K2GaAlO4 (P2/m)

This crystal was modelled from K2TlInO4 (P2/m) by replacing Tl by Ga, then replacing In by Al.

Structure relaxed by HSE06 in our DFT code. Also run on that structure: RPA@r2SCAN (VASP). Relaxed separately: r2SCAN (our DFT code) and the hybrid HISS+SOC (our DFT code).

Computing times, on virtual CPUs of a shared AMD EPYC server
Method | k-points | One run
HSE06 (our DFT code) | 5×8×4 | 46 s on 2 CPUs
r2SCAN (our DFT code) | 5×8×4 | 30 s on 1 CPU
r2SCAN+rVV10 (our DFT code) | 5×8×4 | 20 s on 1 CPU
HISS+SOC (our DFT code) | 3×5×3 | 2.4 min on 2 CPUs
RPA@r2SCAN (VASP) | n/a | not given
One run is the wall time to compute the 8-atom cell from scratch, at fixed geometry with those k-points, plus any analysis of its bands, orbitals and charges, which differs between methods. Semilocal runs correct the energies, forces and stresses of HISS+SOC (our DFT code) for a coarse k-mesh, and a single run's time leaves them out. The RPA's time for a cell covers about twenty starts of its program, on the primitive cell and several k-meshes, which count as one run.

The RPA's numerical error is about 5 meV per atom in a crystal with a clear gap and 15 in one without, or at times three times that, so it doesn't resolve smaller differences. HISS is a doubly range-separated hybrid on PBE, with exact exchange only at middle range.

Property | Method and value
Band gap (eV) | HSE06 gives 5.54, r2SCAN gives 4.62, HISS+SOC gives 6.73
Formation energy (eV/atom) | HSE06 gives −2.063, r2SCAN gives −2.241, RPA@r2SCAN gives −2.312
Volume per atom (Å³) | HSE06 gives 11.62, r2SCAN gives 11.61, HISS+SOC gives 11.42
Bulk modulus (GPa) | HISS+SOC gives 140
Harmonic-mean electron mass (m_e) | r2SCAN gives 0.381, HISS+SOC gives 0.406
Harmonic-mean hole mass (m_e) | HISS+SOC gives 1.29
Shear modulus (GPa) | HISS+SOC gives 80
Debye temperature from elasticity (K) | HISS+SOC gives 632

In HSE06 the gap is indirect.

At 0 K, HSE06 finds no imaginary vibration at the zone centre.

{"space_group": "P2/m (No. 10)", "abc_angstrom": [5.188, 2.991, 6.238], "angles": [90, 106.09, 90], "sites": [["O", "2m", 0.2314, 0, 0.6679], ["O", "2n", 0.2859, 0.5, 0.3326], ["K", "1a", 0, 0, 0], ["K", "1e", 0.5, 0.5, 0], ["Al", "1g", 0.5, 0, 0.5], ["Ga", "1f", 0, 0.5, 0.5]]}

Al has 6 O at 1.96 to 1.98 Å; Ga has 6 O at 2.02 to 2.04 Å.